Computed properties of IrRuNiSi3 (Pm)

IrRuNiSi3 was built from PtPdNiSi3 (Pm; itself made from NiSi by substitution) by replacing Pd by Ru, then replacing Pt by Ir.

We optimised the atoms and lattice with plane-wave PBEsol, keeping the symmetry. For comparison we relaxed it with the hybrid HSE06, the machine-learned potential MACE-MPA-0 and r2SCAN.

Computing times, on virtual CPUs of a shared Intel Xeon server
Method | k-points | One run
PBEsol | 7×11×3 | 3.6 min on 2 CPUs
r2SCAN | 7×11×3 | 1.9 min on 2 CPUs
HISS | 7×10×3 | 5.4 min on 6 CPUs
HSE06 | 7×10×3 | 2.6 min on 12 CPUs
MACE-MPA-0 | n/a | under 1 s on 1 CPU
One run is the wall time to compute the 12-atom cell from scratch, at fixed geometry with those k-points, plus any analysis of its bands, orbitals and charges, which differs between methods.

The properties listed below are for a state with no moment on Ni. HSE06 tends to make a metal's bands too wide and its moments too large, so a GGA is often nearer to measurement. The density of states is a broadened average over interpolated bands, and can be 20% or more from the value at the Fermi level itself.

The crystal is monoclinic (Pm). Its primitive cell in fractional coordinates:
a, b, c = 5.019, 2.904, 10.373 Å; α, β, γ = 90°, 90.07°, 90°
Si 0.8464 0 0.9898
Si 0.1374 0.5 0.8279
Si 0.8333 0 0.6681
Si 0.1406 0.5 0.5103
Si 0.8399 0 0.3429
Si 0.1707 0.5 0.1606
Ni 0.6759 0.5 0.8302
Ni 0.6776 0.5 0.5041
Ru 0.331 0 0.9863
Ru 0.3341 0 0.6697
Ir 0.3247 0 0.3444
Ir 0.6884 0.5 0.1657

Property | Method and value
Formation energy (eV/atom) | PBEsol gives −0.567, HSE06 gives −0.612, MACE-MPA-0 gives −0.497, r2SCAN gives −0.490
Volume per atom (Å³) | PBEsol gives 12.60, HSE06 gives 12.55, MACE-MPA-0 gives 12.91, r2SCAN gives 12.68
Bulk modulus (GPa) | MACE-MPA-0 gives 169
Density of states within 0.4 eV of E_F (states/eV per atom) | PBEsol gives 0.42, HSE06 gives 0.25, r2SCAN gives 0.38

It has no band gap in PBEsol. It has none in HISS or HSE06 either.

At 0 K, MACE-MPA-0 finds no imaginary vibration in a supercell of 48 atoms.